Relaxed structures: MoTe2

The amount of Sb in a sheet of MoTe2 was varied, by putting it in place of one Te atom in cells of 36, 21 and 12 atoms. In each cell the atoms and the in-plane lattice relaxed.

Sb substituting for Te in a sheet of MoTe2, 4.17% Sb, relaxed in PBE (GPAW):
36
Lattice="10.6119 6.1268 0 -10.6119 6.1268 0 0 0 16.632" pbc="T T F"
Sb 1.769 1.021 6.394
Te -1.736 1.025 6.508
Te -7.095 4.111 6.508
Te -3.543 4.088 6.512
Te 0.013 4.054 6.508
Te 3.525 4.054 6.508
Te 7.08 4.088 6.512
Te -1.769 7.148 6.501
Te 1.769 7.141 6.512
Te 5.306 7.148 6.501
Te -5.339 7.152 6.508
Te 0.02 10.238 6.508
Mo 0.036 2.022 8.338
Mo 3.502 2.022 8.338
Mo -8.843 5.147 8.338
Mo -5.322 5.115 8.318
Mo -1.758 5.102 8.313
Mo 1.769 5.087 8.318
Mo 5.295 5.102 8.313
Mo 8.859 5.115 8.318
Mo -3.545 8.161 8.313
Mo -0.003 8.18 8.313
Mo 3.54 8.18 8.313
Mo 7.083 8.161 8.313
Te -1.767 1.024 10.133
Te -3.539 4.085 10.114
Te -0.002 4.081 10.133
Te 3.539 4.081 10.133
Te 7.076 4.085 10.114
Te -1.769 7.148 10.121
Te 1.769 7.146 10.114
Te 5.306 7.148 10.121
Te -5.308 7.151 10.133
Te 0.004 10.211 10.133
Te 3.534 10.211 10.133
Te 1.769 1.021 10.169

Sb substituting for Te in a sheet of MoTe2, 7.14% Sb, spin-polarized, relaxed in PBE (GPAW):
21
Lattice="7.0598 6.114 0 -8.8248 3.057 0 0 0 16.632" pbc="T T F"
Sb -7.06 4.076 6.376
Te -1.737 1.022 6.513
Te -3.554 4.084 6.503
Te 0.005 4.051 6.503
Te 3.519 4.051 6.513
Te -1.746 7.15 6.503
Te 1.749 7.155 6.513
Mo -3.531 2.049 8.315
Mo 0.049 2.018 8.334
Mo -5.337 5.062 8.334
Mo -1.765 5.095 8.317
Mo 1.756 5.089 8.315
Mo 5.305 5.09 8.315
Mo -0.008 8.205 8.334
Te -1.76 1.022 10.121
Te -3.532 4.076 10.135
Te 0.001 4.074 10.135
Te 3.53 4.07 10.121
Te -1.763 7.135 10.135
Te 1.76 7.136 10.121
Te -7.06 4.076 10.182

Sb substituting for Te in a sheet of MoTe2, 12.5% Sb, spin-polarized, relaxed in PBE (GPAW):
12
Lattice="7.0277 0 0 -3.5138 6.0861 0 0 0 16.632" pbc="T T F"
Sb 1.757 1.014 6.356
Te 5.271 1.015 6.509
Te -0.001 4.057 6.509
Te 3.515 4.057 6.509
Mo 0.046 2.002 8.334
Mo 3.468 2.002 8.334
Mo -1.757 5.125 8.334
Mo 1.757 5.072 8.316
Te 5.271 1.018 10.133
Te -0.003 4.056 10.133
Te 3.517 4.056 10.133
Te 1.757 1.014 10.192
